Relaxed structures: MnFe2Co

In MnFe2Co, every Fe atom was replaced by Cr, Ni, Ru or Pt. Each began in the structure of MnFe2Co, and the atoms and the lattice relaxed within its symmetry.

MnRu2Co (P3m1), held on the lattice of MnFe2Co, relaxed in PBEsol (VASP):
{"group": "P3m1", "cell": {"a": 2.433, "c": 7.734}, "sites": [["Co", "1c", "2/3", "1/3", 0.2383], ["Mn", "1a", 0, 0, 0.0105], ["Ru", "1a", 0, 0, 0.489], ["Ru", "1c", "2/3", "1/3", 0.7623]]}
